Relaxed structures: AgAlSe2

In AgAlSe2, every Ag atom was replaced by Li, Na or Au. Each began in the structure of AgAlSe2, and the atoms and the lattice relaxed within its symmetry.

NaAlSe2 (I-42d), relaxed in r2SCAN:
{"group": "I-42d", "cell": {"a": 6.598, "c": 9.616}, "sites": [["Al", "4b", 0, 0, 0.5], ["Na", "4a", 0, 0, 0], ["Se", "8d", 0.1885, 0.75, 0.625]]}

AuAlSe2 (I-42d), unstable to distortion according to a learned potential, relaxed in r2SCAN+D3(BJ)-ATM:
{"group": "I-42d", "cell": {"a": 5.875, "c": 11.094}, "sites": [["Al", "4b", 0, 0, 0.5], ["Au", "4a", 0, 0, 0], ["Se", "8d", 0.2193, 0.75, 0.625]]}

AuAlSe2 (I-42d), held on the lattice of AgAlSe2, relaxed in r2SCAN:
{"group": "I-42d", "cell": {"a": 6.003, "c": 10.931}, "sites": [["Al", "4b", 0, 0, 0.5], ["Au", "4a", 0, 0, 0], ["Se", "8d", 0.2183, 0.75, 0.625]]}
